Monoclinic K2VNbO6 from first principles

K2VNbO6 was derived from K2TaNbO6 (Pm; itself made from KNbO3 by substitution) by replacing Ta by V.

Method
The geometry is from PBEsol (420 eV cutoff) under symmetry constraints.

Computing times, on virtual CPUs of a shared Intel Xeon (Granite Rapids) server
Method | k-points | One run
PBEsol | 8×8×4 | 2.4 min on 1 CPU
One run is the wall time to compute the 10-atom cell from scratch, at fixed geometry with those k-points, plus any analysis of its bands, orbitals and charges, which differs between methods.

The cell's proportions changed by 34% as it relaxed. A machine-learned potential finds that this structure, once disturbed, distorts and gains at least 13 meV per atom.

Structure
The crystal is monoclinic (Pm). Its primitive cell in JSON:
{"lattice_angstrom": [[-5.0025, 0.0, 0.0236], [0.0, 3.697, 0.0], [0.0539, 0.0, -7.4743]], "species": ["O", "O", "O", "O", "O", "O", "K", "K", "Nb", "V"], "fractional": [[0.9603, 0.0, 0.2742], [0.391, 0.0, 0.0097], [0.9147, 0.5, 0.0178], [0.958, 0.0, 0.7526], [0.3848, 0.0, 0.5082], [0.9863, 0.5, 0.5163], [0.5488, 0.5, 0.2696], [0.5491, 0.5, 0.7495], [0.0341, 0.0, 0.0046], [0.0569, 0.0, 0.5055]]}

K has 8 O at 2.64 to 2.85 Å; Nb has 5 O at 1.79 to 2.05 Å; V has 5 O at 1.64 to 1.92 Å.

Properties
Method | Band gap (eV) | Formation energy (eV/atom) | Volume per atom (Å³) | Highest TO phonon at Γ (cm⁻¹)
PBEsol | 0.83 | −2.430 | 13.82 | 908

In PBEsol the gap is indirect; the valence edge is mainly O p; the conduction edge is mainly V d and Nb d.

Stability
At 0 K, PBEsol finds it unstable, with imaginary vibration at the zone centre (down to 324i cm⁻¹). The machine-learned potential MACE-MPA-0 relaxes the crystal into a higher symmetry, or very nearly so.